Relaxed structures from a DFT study of P on O's site in LiNbO3 (R3c)

They can include metastable forms and reference structures, such as a clean host or a free molecule. Learned potentials proposed many of the starting structures, and made any amorphous part.

A periodic cell (Li38Nb38O113P, charge +2, atomic moments summing to 0.9 μB), relaxed in r2SCAN:
190
Lattice="7.7065 10.3818 4.6279 12.8441 -1.4831 -4.6279 -5.1376 11.8649 -4.6279" pbc="T T T"
O 8.395 8.972 -7.658
O 8.609 11.702 -7.724
O 6.089 10.588 -7.597
Li 5.152 8.935 -6.91
Li 10.306 8.878 -6.915
Nb 10.254 5.926 -6.253
Nb 7.776 10.381 -6.332
Nb 10.293 14.9 -6.323
Nb 2.552 10.38 -6.231
O 6.889 14.397 -5.52
O 9.283 4.555 -5.356
O 11.955 5.729 -5.381
O 6.804 5.757 -5.36
O 9.6 7.448 -5.351
O 4.474 7.491 -5.364
O 1.562 9.016 -5.361
O 11.875 8.995 -5.354
O -0.887 10.203 -5.35
O 1.866 11.928 -5.358
O 4.143 13.435 -5.365
O 9.225 13.422 -5.434
O 11.906 14.622 -5.368
O 9.578 16.355 -5.367
O 11.857 17.92 -5.374
O 12.172 2.989 -5.335
O 6.717 9.168 -5.323
O 4.22 10.223 -5.343
O 9.454 10.21 -5.298
O 12.16 11.913 -5.349
P 7.702 13.083 -5.048
Li 10.28 2.934 -4.687
Li 12.826 7.412 -4.614
Li 2.58 7.455 -4.604
Li 7.698 7.465 -4.631
Li 0 11.847 -4.619
Li 10.273 11.867 -4.556
Li 7.705 16.157 -4.605
Li 12.829 16.302 -4.63
Li 4.99 11.872 -4.471
Nb 10.201 -0.04 -3.954
Nb 7.681 4.471 -3.959
Nb 10.271 8.937 -3.957
Nb 12.838 4.503 -3.945
Nb 0.002 8.903 -3.903
Nb 5.135 8.918 -3.919
Nb -2.512 13.337 -3.938
Nb 12.835 13.342 -3.923
Nb 2.516 13.355 -3.933
Nb 10.269 17.837 -3.95
Nb 15.414 17.805 -3.94
Li 12.813 1.51 -3.236
O 8.54 -0.175 -3.06
O 10.905 1.555 -3.138
O 3.542 3.075 -3.09
O 13.871 3.104 -3.111
O 6.017 4.272 -3.062
O 13.554 6 -3.053
O 6.139 7.553 -3.056
O 3.453 8.706 -3.052
O 8.612 8.68 -3.051
O 5.787 10.476 -3.054
O 13.855 11.991 -3.057
O -1.86 14.883 -3.063
O 3.223 14.886 -3.067
O 13.515 14.899 -3.063
O 6.16 16.421 -3.059
O 16.424 16.429 -3.055
O 11.285 16.467 -3.074
O 3.471 17.595 -3.061
O 5.821 1.538 -3.032
O 8.677 3.08 -3.031
O 11.202 4.261 -3.019
O 3.263 5.956 -3.037
O 8.384 5.972 -3.034
O 1.003 7.536 -3.048
O 11.298 7.532 -3.047
O -1.671 8.722 -3.032
O 13.744 8.722 -3.022
O 0.687 10.448 -3.043
O 11.035 10.414 -2.978
O 16.087 10.441 -3.047
O 8.765 11.776 -2.973
O -1.572 11.966 -3.041
O 3.512 11.975 -3.023
O 11.171 13.142 -3.045
O 0.866 13.178 -3.042
O 5.85 13.199 -2.999
O 16.326 13.202 -3.031
O 8.485 14.967 -3.023
O 0.989 16.445 -3.038
O 8.604 17.641 -3.021
O 13.76 17.635 -3.021
O 10.966 19.347 -3.049
Nb 7.702 13.309 -2.502
Li 7.658 10.266 -2.36
Li 10.363 14.845 -2.38
Li 5.069 14.897 -2.358
Li 7.658 1.46 -2.312
Li 0.01 5.935 -2.325
Li 5.144 5.95 -2.316
Li 10.295 5.928 -2.323
Li 15.41 5.973 -2.31
Li 2.53 10.354 -2.313
Li 12.898 10.363 -2.294
Li -0.008 14.832 -2.292
Li 15.398 14.839 -2.333
Li 7.699 19.308 -2.31
Nb 10.188 2.913 -1.706
Nb -0.005 2.957 -1.63
Nb 5.124 2.973 -1.635
Nb 2.562 7.43 -1.599
Nb 7.728 7.411 -1.622
Nb 12.798 7.41 -1.619
Nb 17.99 7.404 -1.638
Nb 10.344 11.761 -1.592
Nb 0.001 11.855 -1.589
Nb 5.02 11.858 -1.592
Nb 15.396 11.855 -1.604
Nb 2.565 16.313 -1.617
Nb 12.828 16.332 -1.636
Nb 7.747 16.395 -1.615
Nb 5.153 20.758 -1.595
O 6.876 11.848 -0.912
O 9.411 13.372 -0.914
O 6.821 14.795 -0.916
O 4.137 1.6 -0.753
O 1.576 6.048 -0.76
O 7.038 8.997 -0.779
O 17.082 11.689 -0.771
O 11.808 14.945 -0.785
O 4.282 16.098 -0.782
O 1.891 0.056 -0.743
O 1.655 2.784 -0.723
O 6.798 2.789 -0.739
O 4.45 4.506 -0.737
O 9.654 4.451 -0.731
O 11.86 6.022 -0.727
O 6.712 6.051 -0.739
O 4.249 7.237 -0.733
O 9.383 7.216 -0.73
O 14.517 7.217 -0.743
O 1.869 8.95 -0.719
O 12.171 8.952 -0.71
O 17.302 8.951 -0.748
O 4.137 10.445 -0.719
O 14.422 10.492 -0.724
O 19.57 10.511 -0.715
O 1.684 11.678 -0.729
O 12.005 11.709 -0.695
O 4.384 13.369 -0.666
O 14.72 13.408 -0.732
O 1.572 14.961 -0.738
O 9.383 16.187 -0.69
O 1.894 17.851 -0.726
O 6.99 17.864 -0.712
O 4.146 19.398 -0.726
O 1.675 20.592 -0.729
O 9.353 10.46 -0.646
Li 2.543 4.453 -0.054
Li 7.731 4.442 -0.002
Li 5.147 8.888 -0.006
Li 10.31 8.852 0.039
Li 15.379 8.88 -0.013
Li 2.519 13.339 0.032
Li 12.845 13.363 -0.002
Li 5.12 17.792 0.013
Li 7.704 13.346 0.257
Nb 5.164 5.936 0.674
Nb 10.298 5.911 0.701
Nb 7.728 10.348 0.686
Nb 2.555 10.376 0.724
Nb 12.848 10.373 0.724
Nb 5.108 14.829 0.688
Nb 10.283 14.858 0.677
O 6.029 10.22 1.537
O 8.377 11.921 1.547
O 6.138 13.469 1.549
O 8.598 14.637 1.547
O 5.849 16.354 1.535
O 3.471 5.768 1.596
O 5.839 7.473 1.567
O 10.945 7.469 1.579
O 3.568 9.015 1.582
O 8.661 9.017 1.609
O 13.829 9.001 1.587
O 11.165 10.187 1.591
Li 7.725 7.394 2.317
Li 10.264 11.85 2.301
Li 5.13 11.876 2.293
Li 7.724 10.402 4.565

A periodic cell (Li38Nb38O113P, charge +5), relaxed in r2SCAN:
190
Lattice="7.7065 10.3818 4.6279 12.8441 -1.4831 -4.6279 -5.1376 11.8649 -4.6279" pbc="T T T"
O 8.496 8.862 -7.695
O 8.58 11.696 -7.672
O 6.145 10.562 -7.586
Li 10.415 8.825 -6.966
Li 5.139 8.918 -6.91
Nb 7.853 10.127 -6.49
Nb 10.363 15.015 -6.395
Nb 10.276 5.912 -6.252
Nb 2.569 10.366 -6.224
P 7.684 13.195 -5.468
O 6.934 14.52 -5.493
O 9.283 4.566 -5.355
O 11.948 5.739 -5.362
O 6.804 5.759 -5.366
O 4.473 7.48 -5.363
O 9.595 7.475 -5.379
O 1.57 9.014 -5.354
O 11.835 9.019 -5.366
O 6.725 9.102 -5.37
O 1.877 11.928 -5.355
O 9.183 13.438 -5.449
O 11.891 14.626 -5.364
O 11.85 17.925 -5.371
O 12.18 2.978 -5.307
O -0.886 10.2 -5.344
O 4.241 10.22 -5.348
O 9.346 10.266 -5.337
O 12.154 11.925 -5.348
O 4.183 13.449 -5.349
O 9.569 16.358 -5.344
Li 10.277 2.967 -4.73
Li 2.585 7.444 -4.592
Li 7.695 7.447 -4.63
Li 12.851 7.429 -4.624
Li -0.011 11.843 -4.625
Li 10.233 11.891 -4.588
Li 7.71 16.221 -4.593
Li 12.794 16.275 -4.639
Li 5.026 11.876 -4.488
Nb 7.639 4.523 -3.992
Nb 10.289 8.87 -3.96
Nb 2.505 13.343 -3.97
Nb 15.361 17.627 -4.042
Nb 10.291 17.838 -3.951
Nb 10.232 -0.019 -3.92
Nb 12.84 4.501 -3.923
Nb 0.021 8.907 -3.896
Nb 5.14 8.917 -3.921
Nb -2.526 13.335 -3.918
Nb 12.829 13.332 -3.91
Li 12.852 1.499 -3.607
O 10.975 1.535 -3.071
O 3.539 3.082 -3.069
O 8.652 3.061 -3.054
O 13.853 3.093 -3.094
O 6.017 4.276 -3.057
O 6.15 7.554 -3.068
O 8.607 8.695 -3.066
O 5.807 10.484 -3.065
O 3.232 14.887 -3.074
O 13.508 14.897 -3.065
O 16.407 16.398 -3.068
O 11.287 16.46 -3.066
O 3.47 17.594 -3.066
O 8.575 -0.17 -3.037
O 5.797 1.539 -3.036
O 11.182 4.258 -3.027
O 3.258 5.965 -3.038
O 8.387 5.975 -3.037
O 13.539 6.013 -3.036
O 1.019 7.54 -3.046
O 11.266 7.541 -3.043
O -1.662 8.687 -3.042
O 3.47 8.717 -3.046
O 13.726 8.719 -3.029
O 10.967 10.426 -3.034
O 0.682 10.453 -3.031
O 16.087 10.452 -3.039
O 8.68 11.929 -3.032
O -1.572 11.971 -3.035
O 3.542 11.992 -3.038
O 13.841 11.991 -3.038
O 11.151 13.147 -3.043
O 0.88 13.176 -3.037
O 5.995 13.193 -3.044
O 16.328 13.18 -3.039
O -1.904 14.878 -3.021
O 8.447 14.908 -3.018
O 0.983 16.436 -3.048
O 6.167 16.425 -3.048
O 8.612 17.637 -3.024
O 13.76 17.632 -3.035
O 10.969 19.347 -3.036
Li 7.683 10.309 -2.405
Li 5.097 14.874 -2.411
Li 10.349 14.851 -2.402
Li 7.616 1.442 -2.342
Li 0.026 5.944 -2.318
Li 10.292 5.929 -2.302
Li 5.137 5.963 -2.331
Li 15.413 6.036 -2.331
Li 2.527 10.356 -2.323
Li 12.89 10.356 -2.305
Nb 7.708 13.351 -2.27
Li -0.024 14.828 -2.285
Li 15.391 14.799 -2.321
Li 7.699 19.328 -2.305
Nb 10.084 2.957 -1.768
Nb -0.006 2.969 -1.657
Nb 2.599 16.232 -1.663
Nb 5.108 2.974 -1.628
Nb 2.567 7.437 -1.59
Nb 12.83 7.415 -1.589
Nb 18.001 7.421 -1.622
Nb 7.739 7.451 -1.636
Nb 5.007 11.843 -1.616
Nb 10.359 11.759 -1.625
Nb 15.403 11.846 -1.588
Nb 0.011 11.877 -1.586
Nb 12.8 16.322 -1.638
Nb 7.759 16.433 -1.623
Nb 5.155 20.759 -1.586
O 6.865 11.892 -0.856
O 9.385 13.345 -0.858
O 6.864 14.798 -0.858
O 7.027 9.006 -0.778
O 11.809 14.934 -0.776
O 4.287 16.104 -0.781
O 1.865 17.821 -0.758
O 1.892 0.057 -0.73
O 4.12 1.616 -0.729
O 1.614 2.786 -0.669
O 6.806 2.779 -0.749
O 4.445 4.506 -0.728
O 9.653 4.459 -0.727
O 11.858 6.04 -0.724
O 1.563 6.067 -0.747
O 6.722 6.059 -0.745
O 4.255 7.236 -0.74
O 9.378 7.221 -0.731
O 14.526 7.239 -0.726
O 1.884 8.97 -0.718
O 12.159 8.964 -0.725
O 17.329 8.956 -0.715
O 4.156 10.466 -0.699
O 9.306 10.477 -0.721
O 14.415 10.497 -0.715
O 19.578 10.539 -0.685
O 1.684 11.684 -0.723
O 11.975 11.708 -0.698
O 17.09 11.675 -0.729
O 4.42 13.4 -0.728
O 14.731 13.411 -0.739
O 1.574 14.957 -0.733
O 9.394 16.169 -0.714
O 6.994 17.864 -0.702
O 4.137 19.384 -0.749
O 1.683 20.582 -0.719
Li 2.547 4.458 -0.104
Li 7.736 4.448 -0.022
Li 5.136 8.895 0.007
Li 10.293 8.876 0.033
Li 15.402 8.905 -0.002
Li 2.545 13.339 0.043
Li 12.851 13.343 0.001
Li 5.151 17.801 0.005
Li 7.711 13.344 0.345
Nb 5.237 5.95 0.635
Nb 10.303 5.925 0.717
Nb 2.549 10.385 0.736
Nb 7.727 10.355 0.686
Nb 12.843 10.36 0.734
Nb 5.108 14.826 0.69
Nb 10.288 14.864 0.688
O 3.474 5.819 1.575
O 5.839 7.48 1.57
O 10.956 7.472 1.588
O 3.575 9.038 1.596
O 8.68 9.03 1.589
O 13.844 9.009 1.596
O 6.043 10.22 1.563
O 11.159 10.183 1.592
O 8.39 11.917 1.567
O 6.128 13.465 1.561
O 8.603 14.65 1.566
O 5.839 16.348 1.559
Li 7.744 7.399 2.264
Li 10.268 11.841 2.305
Li 5.128 11.874 2.316
Li 7.71 10.395 4.425

A periodic cell (Li38Nb38O113P, charge +4, atomic moments summing to 0.7 μB), relaxed in r2SCAN:
190
Lattice="7.7065 10.3818 4.6279 12.8441 -1.4831 -4.6279 -5.1376 11.8649 -4.6279" pbc="T T T"
O 8.481 8.885 -7.68
O 8.601 11.677 -7.699
O 6.146 10.568 -7.59
Li 10.407 8.83 -6.957
Li 5.147 8.926 -6.907
Nb 7.859 10.173 -6.465
Nb 10.333 14.965 -6.36
Nb 10.281 5.92 -6.251
Nb 2.57 10.373 -6.228
O 6.912 14.533 -5.498
O 9.291 4.567 -5.357
O 11.958 5.747 -5.369
O 6.815 5.755 -5.364
O 4.483 7.484 -5.365
O 9.604 7.475 -5.377
O 1.576 9.017 -5.355
O 11.839 9.019 -5.363
O 6.731 9.124 -5.36
O 1.882 11.932 -5.353
O 4.176 13.453 -5.35
O 9.201 13.451 -5.449
O 11.902 14.623 -5.365
O 9.586 16.366 -5.352
O 11.862 17.925 -5.367
O 12.179 2.991 -5.321
O -0.88 10.199 -5.347
O 4.242 10.222 -5.348
O 9.366 10.264 -5.331
O 12.16 11.924 -5.347
P 7.685 13.211 -5.165
Li 10.283 2.959 -4.701
Li 2.592 7.447 -4.597
Li 7.705 7.448 -4.626
Li 12.853 7.431 -4.62
Li -0.003 11.843 -4.625
Li 10.245 11.898 -4.579
Li 7.711 16.226 -4.598
Li 12.797 16.278 -4.638
Li 5.026 11.876 -4.478
Nb 7.668 4.499 -3.971
Nb 2.513 13.341 -3.955
Nb 15.371 17.651 -4.028
Nb 10.236 -0.018 -3.925
Nb 12.844 4.504 -3.93
Nb 0.023 8.902 -3.903
Nb 5.144 8.92 -3.921
Nb 10.298 8.881 -3.938
Nb -2.513 13.337 -3.929
Nb 12.833 13.337 -3.91
Nb 10.294 17.836 -3.938
Li 12.853 1.497 -3.412
O 10.95 1.548 -3.094
O 3.546 3.079 -3.08
O 13.868 3.108 -3.104
O 6.027 4.277 -3.056
O 6.154 7.557 -3.065
O 8.614 8.693 -3.064
O 5.8 10.484 -3.063
O 3.231 14.892 -3.07
O 13.518 14.902 -3.066
O 6.167 16.434 -3.053
O 16.411 16.406 -3.065
O 11.297 16.461 -3.067
O 3.473 17.601 -3.06
O 8.579 -0.169 -3.038
O 5.814 1.541 -3.036
O 8.68 3.076 -3.045
O 11.191 4.272 -3.032
O 3.267 5.959 -3.034
O 8.392 5.979 -3.036
O 13.549 6.013 -3.039
O 1.022 7.537 -3.049
O 11.272 7.534 -3.04
O -1.661 8.69 -3.049
O 3.472 8.71 -3.049
O 13.731 8.719 -3.031
O 0.684 10.448 -3.032
O 10.995 10.415 -3.016
O 16.091 10.448 -3.038
O 8.734 11.834 -2.988
O -1.564 11.967 -3.04
O 3.526 11.986 -3.027
O 13.856 11.995 -3.043
O 11.165 13.142 -3.041
O 0.879 13.18 -3.036
O 5.892 13.209 -2.998
O 16.335 13.193 -3.023
O -1.88 14.878 -3.04
O 8.475 14.945 -3.023
O 0.989 16.44 -3.044
O 8.618 17.64 -3.023
O 13.766 17.638 -3.03
O 10.978 19.351 -3.037
Li 7.668 10.285 -2.379
Nb 7.7 13.324 -2.417
Li 10.358 14.847 -2.382
Li 5.094 14.896 -2.379
Li 7.646 1.459 -2.332
Li 0.03 5.94 -2.322
Li 10.296 5.929 -2.302
Li 5.147 5.959 -2.322
Li 15.423 6.005 -2.321
Li 2.532 10.352 -2.311
Li 12.893 10.363 -2.302
Li -0.019 14.834 -2.288
Li 15.397 14.809 -2.308
Li 7.705 19.318 -2.309
Nb 10.143 2.953 -1.729
Nb 2.595 16.247 -1.656
Nb 0.001 2.97 -1.641
Nb 5.122 2.975 -1.63
Nb 2.572 7.436 -1.592
Nb 7.735 7.434 -1.628
Nb 12.842 7.415 -1.59
Nb 18.003 7.419 -1.619
Nb 10.348 11.763 -1.601
Nb 15.407 11.849 -1.587
Nb 0.01 11.874 -1.587
Nb 5.015 11.856 -1.595
Nb 12.823 16.322 -1.629
Nb 7.758 16.407 -1.618
Nb 5.159 20.756 -1.588
O 6.877 11.874 -0.896
O 9.391 13.36 -0.901
O 6.851 14.786 -0.904
O 1.573 6.063 -0.752
O 7.038 9.008 -0.78
O 11.815 14.937 -0.777
O 4.289 16.101 -0.781
O 1.873 17.834 -0.752
O 1.899 0.057 -0.737
O 4.134 1.608 -0.74
O 1.638 2.788 -0.688
O 6.809 2.785 -0.745
O 4.453 4.506 -0.731
O 9.647 4.47 -0.729
O 11.864 6.043 -0.724
O 6.721 6.06 -0.739
O 4.258 7.237 -0.735
O 9.383 7.226 -0.729
O 14.535 7.237 -0.724
O 1.883 8.963 -0.719
O 12.171 8.959 -0.719
O 17.326 8.958 -0.721
O 4.146 10.455 -0.706
O 9.341 10.467 -0.672
O 14.427 10.493 -0.715
O 19.58 10.531 -0.696
O 1.682 11.681 -0.721
O 11.995 11.704 -0.7
O 17.095 11.676 -0.739
O 4.397 13.38 -0.679
O 14.735 13.409 -0.732
O 1.58 14.96 -0.733
O 9.396 16.177 -0.702
O 7.002 17.861 -0.71
O 4.148 19.386 -0.739
O 1.69 20.593 -0.716
Li 2.554 4.459 -0.077
Li 7.732 4.45 -0.018
Li 5.146 8.894 0.004
Li 10.308 8.867 0.04
Li 15.407 8.901 0.002
Li 12.854 13.348 0
Li 5.157 17.795 0.004
Li 2.533 13.336 0.051
Li 7.713 13.346 0.288
Nb 5.205 5.947 0.658
Nb 10.302 5.928 0.712
Nb 2.56 10.38 0.735
Nb 7.732 10.354 0.691
Nb 12.849 10.369 0.732
Nb 5.111 14.824 0.695
Nb 10.289 14.864 0.686
O 5.847 16.353 1.549
O 3.475 5.791 1.582
O 5.841 7.479 1.574
O 10.956 7.478 1.584
O 3.576 9.031 1.599
O 8.672 9.026 1.605
O 13.848 9.01 1.595
O 6.04 10.222 1.554
O 11.169 10.185 1.593
O 8.386 11.922 1.559
O 6.139 13.468 1.557
O 8.605 14.645 1.557
Li 7.739 7.399 2.272
Li 10.27 11.843 2.303
Li 5.132 11.878 2.313
Li 7.724 10.403 4.459

A periodic cell (Li16Nb16O47P, charge -1), relaxed in r2SCAN:
80
Lattice="-5.1376 -8.8986 0 -10.2753 0 0 -5.1376 -2.9662 -9.2559" pbc="T T T"
Li -10.292 -2.979 -9.242
Nb -12.862 -10.494 -8.603
Nb -17.906 -10.372 -8.563
Nb -15.425 -5.993 -8.633
Nb -10.249 -5.93 -8.563
O -14.606 -4.468 -7.752
O -6.676 -2.962 -7.776
O -14.519 -10.581 -7.651
O -9.303 -10.636 -7.749
O -14.373 -7.343 -7.706
O -9.225 -7.282 -7.693
O -11.943 -6.242 -7.695
O -6.786 -6.094 -7.66
O -11.817 -2.875 -7.689
O -17.263 -8.839 -7.639
O -9.606 -4.418 -7.647
O -11.963 -9.233 -7.186
Li -9.95 -8.924 -7.171
Li -12.766 -4.487 -6.966
Li -15.358 -8.894 -6.938
Li -7.717 -4.452 -6.927
Nb -5.071 -3.156 -6.351
Nb -12.877 -7.356 -6.192
Nb -7.683 -7.372 -6.224
Nb -10.307 -2.943 -6.216
P -11.355 -10.149 -5.74
O -8.67 -8.712 -5.356
O -8.398 -5.843 -5.358
O -11.284 -4.343 -5.374
O -16.118 -10.314 -5.325
O -13.909 -8.735 -5.323
O -16.301 -7.547 -5.308
O -11.233 -7.37 -5.271
O -13.6 -5.834 -5.348
O -6.143 -4.382 -5.343
O -8.65 -3.172 -5.331
O -13.681 -3.122 -5.332
Li -7.787 -10.355 -4.637
Li -10.25 -5.87 -4.581
Li -5.145 -5.911 -4.566
Li -8.055 -1.555 -4.402
Nb -10.39 -8.896 -4.029
Nb -15.442 -8.843 -3.896
Nb -12.856 -4.407 -3.928
Nb -7.687 -4.446 -3.919
O -7.038 -2.875 -3.062
O -11.974 -9.035 -2.951
O -6.823 -9.034 -3.002
O -14.72 -7.328 -3.008
O -9.557 -7.276 -3.05
O -11.874 -5.766 -3.015
O -6.718 -5.808 -3.01
O -9.369 -4.588 -3.034
O -4.262 -4.605 -3.025
O -12.123 -2.897 -3.041
O -9.325 -1.331 -3.009
O -4.123 -1.292 -3.009
Li -5.141 -2.917 -2.376
Li -12.824 -7.378 -2.291
Li -7.731 -7.402 -2.334
Li -10.278 -2.968 -2.278
Nb -10.205 -5.998 -1.679
Nb -2.62 -1.507 -1.663
Nb -5.123 -5.912 -1.586
Nb -7.701 -1.444 -1.592
O -8.688 -2.853 -0.779
O -8.413 -8.882 -0.69
O -13.537 -8.824 -0.732
O -11.254 -7.304 -0.739
O -6.11 -7.27 -0.69
O -13.728 -6.08 -0.695
O -8.563 -6.113 -0.673
O -10.921 -4.401 -0.738
O -5.859 -4.407 -0.705
O -3.595 -2.884 -0.745
O -11.189 -1.691 -0.735
O -6.037 -1.667 -0.689
Li -7.746 -4.388 -0.068
Li -12.804 -4.441 -0.018
Li -10.271 -0.033 -0.021

A periodic cell (Li16Nb16O47P, charge +5), relaxed in r2SCAN:
80
Lattice="-5.1376 -8.8986 0 -10.2753 0 0 -5.1376 -2.9662 -9.2559" pbc="T T T"
Li -12.788 -7.401 -9.174
Li -10.235 -3.031 -9.23
Nb -17.785 -10.328 -8.663
Nb -15.42 -6.17 -8.715
Nb -12.918 -10.339 -8.542
Nb -10.274 -5.907 -8.537
Li -10.336 -8.774 -8.131
O -17.282 -8.803 -7.69
O -14.575 -4.528 -7.737
O -14.547 -10.573 -7.639
O -12.193 -8.871 -7.601
O -14.442 -7.326 -7.628
O -9.241 -7.256 -7.634
O -11.936 -6.192 -7.634
O -6.758 -5.983 -7.594
O -9.677 -4.351 -7.639
O -6.733 -2.884 -7.582
O -11.937 -2.81 -7.584
O -9.488 -10.304 -7.327
Li -12.687 -4.55 -6.996
Li -7.915 -4.415 -6.911
Li -15.398 -8.924 -6.841
Nb -5.25 -3.472 -6.588
Nb -7.582 -7.245 -6.336
Nb -12.825 -7.412 -6.185
Nb -10.329 -2.947 -6.205
P -9.423 -10.062 -5.769
O -8.412 -8.97 -5.371
O -13.539 -5.783 -5.376
O -3.762 -2.646 -5.387
O -16.046 -10.289 -5.313
O -13.818 -8.763 -5.306
O -16.297 -7.571 -5.33
O -8.412 -5.908 -5.309
O -6.13 -4.437 -5.3
O -11.386 -4.269 -5.316
O -8.631 -3.211 -5.341
O -11.175 -7.619 -5.247
Li -10.286 -5.904 -4.819
Li -15.376 -5.979 -4.569
Li -7.961 -1.542 -4.492
Li -12.543 -1.533 -4.343
Nb -15.409 -8.859 -3.901
Nb -7.745 -4.432 -3.88
Nb -10.394 -8.794 -3.756
Nb -12.837 -4.551 -3.843
O -7.054 -2.882 -3.066
O -12.044 -9.069 -2.974
O -6.778 -9.115 -2.979
O -14.742 -7.321 -3.012
O -9.516 -7.307 -2.988
O -11.912 -5.88 -2.953
O -6.79 -5.81 -2.979
O -9.454 -4.593 -2.991
O -4.292 -4.619 -3.042
O -12.245 -2.923 -3.045
O -9.291 -1.329 -2.984
O -4.219 -1.284 -2.99
Li -10.355 -2.881 -2.445
Li -7.66 -7.481 -2.306
Li -12.949 -7.436 -2.273
Li -5.156 -2.934 -2.349
Nb -10.19 -5.911 -1.672
Nb -5.204 -5.909 -1.658
Nb -2.609 -1.5 -1.564
Nb -7.756 -1.497 -1.538
O -8.372 -8.832 -0.682
O -11.241 -7.329 -0.714
O -6.161 -7.248 -0.651
O -11.082 -4.479 -0.694
O -8.727 -2.939 -0.723
O -3.608 -2.862 -0.708
O -11.195 -1.732 -0.722
O -6.077 -1.684 -0.694
O -13.564 -8.873 -0.62
O -13.857 -6.185 -0.607
O -8.635 -6.077 -0.636
O -5.812 -4.447 -0.614
Li -15.488 -8.915 -0.532
Li -2.718 -4.495 -0.076

A periodic cell (Li16Nb16O47P, charge +5), relaxed in HSE06:
80
Lattice="-5.1376 -8.8986 0 -10.2753 0 0 -5.1376 -2.9662 -9.2559" pbc="T T T"
Li -10.286 -2.976 -8.802
Nb -15.456 -6.05 -8.697
Nb -17.965 -10.42 -8.542
Nb -12.882 -10.4 -8.534
Nb -10.263 -5.916 -8.543
Li -10.268 -8.904 -8.234
O -9.359 -10.616 -7.663
O -17.376 -8.877 -7.709
O -12.214 -8.893 -7.694
O -9.262 -7.244 -7.708
O -11.908 -6.204 -7.719
O -6.677 -2.778 -7.658
O -14.479 -10.646 -7.606
O -14.483 -7.302 -7.63
O -6.761 -6.079 -7.611
O -14.662 -4.543 -7.621
O -9.677 -4.419 -7.605
O -11.841 -2.795 -7.608
Li -12.675 -4.537 -6.968
Li -15.503 -9.013 -6.95
Li -7.753 -4.332 -6.946
Nb -4.993 -3.247 -6.48
Nb -13.031 -7.444 -6.355
Nb -7.637 -7.261 -6.359
Nb -10.298 -2.979 -6.131
O -11.086 -7.78 -5.493
P -10.296 -9.081 -5.432
O -8.804 -8.797 -5.436
O -16.408 -7.686 -5.354
O -13.401 -5.948 -5.354
O -6.169 -4.193 -5.36
O -16.073 -10.349 -5.293
O -13.828 -8.745 -5.338
O -8.357 -5.925 -5.34
O -11.301 -4.305 -5.301
O -13.834 -3.16 -5.318
O -8.659 -3.18 -5.276
Li -10.262 -6.037 -4.628
Li -15.416 -5.943 -4.637
Li -2.641 -1.5 -4.59
Li -7.849 -1.461 -4.482
Nb -15.489 -8.902 -3.915
Nb -12.836 -4.48 -3.91
Nb -7.673 -4.415 -3.931
O -14.808 -7.389 -3.069
O -6.708 -5.767 -3.073
O -4.215 -4.71 -3.072
O -11.973 -9.132 -2.959
O -6.791 -9.133 -2.986
O -11.863 -5.759 -2.99
O -9.345 -4.694 -2.991
O -12.221 -2.932 -2.99
O -7.094 -2.935 -2.997
O -9.287 -1.318 -2.997
O -9.627 -7.371 -2.927
O -4.157 -1.374 -2.946
Li -10.278 -2.983 -2.582
Li -12.925 -7.379 -2.408
Li -7.647 -7.4 -2.402
Li -5.147 -3.077 -2.403
Nb -10.305 -8.937 -2.165
Nb -5.166 -5.949 -1.694
Nb -10.208 -5.871 -1.65
Nb -2.519 -1.596 -1.59
Nb -7.853 -1.504 -1.589
O -8.584 -8.917 -0.807
O -11.171 -7.445 -0.817
O -6.012 -1.495 -0.807
O -13.532 -8.922 -0.663
O -6.208 -7.218 -0.731
O -13.85 -6.234 -0.7
O -8.689 -6.13 -0.652
O -11.008 -4.428 -0.658
O -5.723 -4.43 -0.725
O -8.724 -2.892 -0.672
O -3.55 -2.823 -0.689
O -11.183 -1.672 -0.637
Li -5.188 -8.812 -0.189
Li -2.694 -4.557 -0.122
Li -7.611 -4.489 -0.09
